Relaxed structures: Zr2TiS2Se4

In Zr2TiS2Se4, every Ti atom was replaced by Sn, Hf, W or Pt. Each began in the structure of Zr2TiS2Se4, and the atoms and the lattice relaxed within its symmetry.

Zr2TiS2Se4 (P3m1), relaxed in r2SCAN+rVV10 (VASP):
{"group": "P3m1", "cell": {"a": 3.678, "c": 18.084}, "sites": [["S", "1b", "1/3", "2/3", 0.7477], ["S", "1c", "2/3", "1/3", 0.2579], ["Se", "1b", "1/3", "2/3", 0.0927], ["Se", "1b", "1/3", "2/3", 0.4105], ["Se", "1c", "2/3", "1/3", 0.5785], ["Se", "1c", "2/3", "1/3", 0.9137], ["Ti", "1a", 0, 0, 0.3266], ["Zr", "1a", 0, 0, 0.0032], ["Zr", "1a", 0, 0, 0.6693]]}

Zr2TiS2Se4 (P3m1), relaxed in rev-vdW-DF2 (VASP):
{"group": "P3m1", "cell": {"a": 3.651, "c": 17.933}, "sites": [["S", "1b", "1/3", "2/3", 0.7493], ["S", "1c", "2/3", "1/3", 0.2565], ["Se", "1b", "1/3", "2/3", 0.0952], ["Se", "1b", "1/3", "2/3", 0.4128], ["Se", "1c", "2/3", "1/3", 0.5759], ["Se", "1c", "2/3", "1/3", 0.9114], ["Ti", "1a", 0, 0, 0.3265], ["Zr", "1a", 0, 0, 0.0033], ["Zr", "1a", 0, 0, 0.6691]]}

Zr2SnS2Se4 (P3m1), relaxed in r2SCAN+rVV10 (VASP):
{"group": "P3m1", "cell": {"a": 3.757, "c": 18.286}, "sites": [["S", "1b", "1/3", "2/3", 0.7481], ["S", "1c", "2/3", "1/3", 0.2499], ["Se", "1b", "1/3", "2/3", 0.0865], ["Se", "1b", "1/3", "2/3", 0.4159], ["Se", "1c", "2/3", "1/3", 0.5847], ["Se", "1c", "2/3", "1/3", 0.9132], ["Sn", "1a", 0, 0, 0.3288], ["Zr", "1a", 0, 0, 0.6729], ["Zr", "1a", 0, 0, 0.9999]]}

Zr2SnS2Se4 (P3m1), relaxed in rev-vdW-DF2 (VASP):
{"group": "P3m1", "cell": {"a": 3.75, "c": 18.111}, "sites": [["S", "1b", "1/3", "2/3", 0.7494], ["S", "1c", "2/3", "1/3", 0.2472], ["Se", "1b", "1/3", "2/3", 0.0885], ["Se", "1b", "1/3", "2/3", 0.4185], ["Se", "1c", "2/3", "1/3", 0.5829], ["Se", "1c", "2/3", "1/3", 0.9116], ["Sn", "1a", 0, 0, 0.3286], ["Zr", "1a", 0, 0, 0.0001], ["Zr", "1a", 0, 0, 0.6731]]}

Zr2HfS2Se4 (P3m1), relaxed in r2SCAN+rVV10 (VASP):
{"group": "P3m1", "cell": {"a": 3.736, "c": 18.273}, "sites": [["Hf", "1a", 0, 0, 0.3281], ["S", "1b", "1/3", "2/3", 0.7479], ["S", "1c", "2/3", "1/3", 0.2537], ["Se", "1b", "1/3", "2/3", 0.0873], ["Se", "1b", "1/3", "2/3", 0.4148], ["Se", "1c", "2/3", "1/3", 0.5833], ["Se", "1c", "2/3", "1/3", 0.9129], ["Zr", "1a", 0, 0, 0.0001], ["Zr", "1a", 0, 0, 0.6719]]}

Zr2HfS2Se4 (P3m1), relaxed in rev-vdW-DF2 (VASP):
{"group": "P3m1", "cell": {"a": 3.715, "c": 18.141}, "sites": [["Hf", "1a", 0, 0, 0.3281], ["S", "1b", "1/3", "2/3", 0.7494], ["S", "1c", "2/3", "1/3", 0.252], ["Se", "1b", "1/3", "2/3", 0.0891], ["Se", "1b", "1/3", "2/3", 0.4171], ["Se", "1c", "2/3", "1/3", 0.5814], ["Se", "1c", "2/3", "1/3", 0.9109], ["Zr", "1a", 0, 0, 0], ["Zr", "1a", 0, 0, 0.672]]}

Zr2WS2Se4 (P3m1), unstable to distortion according to a learned potential, relaxed in r2SCAN+rVV10 (VASP):
{"group": "P3m1", "cell": {"a": 3.619, "c": 18.166}, "sites": [["S", "1b", "1/3", "2/3", 0.7489], ["S", "1c", "2/3", "1/3", 0.2542], ["Se", "1b", "1/3", "2/3", 0.0945], ["Se", "1b", "1/3", "2/3", 0.412], ["Se", "1c", "2/3", "1/3", 0.5774], ["Se", "1c", "2/3", "1/3", 0.9134], ["W", "1a", 0, 0, 0.3265], ["Zr", "1a", 0, 0, 0.0039], ["Zr", "1a", 0, 0, 0.6694]]}

Zr2WS2Se4 (P3m1), unstable to distortion according to a learned potential, relaxed in rev-vdW-DF2 (VASP):
{"group": "P3m1", "cell": {"a": 3.591, "c": 18.025}, "sites": [["S", "1b", "1/3", "2/3", 0.7507], ["S", "1c", "2/3", "1/3", 0.2523], ["Se", "1b", "1/3", "2/3", 0.0967], ["Se", "1b", "1/3", "2/3", 0.4147], ["Se", "1c", "2/3", "1/3", 0.575], ["Se", "1c", "2/3", "1/3", 0.9108], ["W", "1a", 0, 0, 0.3268], ["Zr", "1a", 0, 0, 0.0036], ["Zr", "1a", 0, 0, 0.6694]]}

Zr2PtS2Se4 (P3m1), relaxed in r2SCAN+rVV10 (VASP):
{"group": "P3m1", "cell": {"a": 3.712, "c": 17.495}, "sites": [["Pt", "1a", 0, 0, 0.3287], ["S", "1b", "1/3", "2/3", 0.7447], ["S", "1c", "2/3", "1/3", 0.262], ["Se", "1b", "1/3", "2/3", 0.1003], ["Se", "1b", "1/3", "2/3", 0.4023], ["Se", "1c", "2/3", "1/3", 0.5715], ["Se", "1c", "2/3", "1/3", 0.9168], ["Zr", "1a", 0, 0, 0.0087], ["Zr", "1a", 0, 0, 0.665]]}

Zr2PtS2Se4 (P3m1), relaxed in rev-vdW-DF2 (VASP):
{"group": "P3m1", "cell": {"a": 3.706, "c": 17.233}, "sites": [["Pt", "1a", 0, 0, 0.3287], ["S", "1b", "1/3", "2/3", 0.7459], ["S", "1c", "2/3", "1/3", 0.2601], ["Se", "1b", "1/3", "2/3", 0.1035], ["Se", "1b", "1/3", "2/3", 0.4047], ["Se", "1c", "2/3", "1/3", 0.5682], ["Se", "1c", "2/3", "1/3", 0.9151], ["Zr", "1a", 0, 0, 0.0094], ["Zr", "1a", 0, 0, 0.6643]]}

Zr2HfS2Se4 (P3m1), held on the lattice of Zr2TiS2Se4, relaxed in r2SCAN+rVV10 (VASP):
{"group": "P3m1", "cell": {"a": 3.678, "c": 18.084}, "sites": [["Hf", "1a", 0, 0, 0.3281], ["S", "1b", "1/3", "2/3", 0.7501], ["S", "1c", "2/3", "1/3", 0.2515], ["Se", "1b", "1/3", "2/3", 0.0894], ["Se", "1b", "1/3", "2/3", 0.4168], ["Se", "1c", "2/3", "1/3", 0.5813], ["Se", "1c", "2/3", "1/3", 0.9109], ["Zr", "1a", 0, 0, 0.0001], ["Zr", "1a", 0, 0, 0.6719]]}

Zr2HfS2Se4 (P3m1), held on the lattice of Zr2TiS2Se4, relaxed in rev-vdW-DF2 (VASP):
{"group": "P3m1", "cell": {"a": 3.651, "c": 17.933}, "sites": [["Hf", "1a", 0, 0, 0.3281], ["S", "1b", "1/3", "2/3", 0.752], ["S", "1c", "2/3", "1/3", 0.2495], ["Se", "1b", "1/3", "2/3", 0.0916], ["Se", "1b", "1/3", "2/3", 0.4193], ["Se", "1c", "2/3", "1/3", 0.5791], ["Se", "1c", "2/3", "1/3", 0.9084], ["Zr", "1a", 0, 0, 0.672], ["Zr", "1a", 0, 0, 0]]}
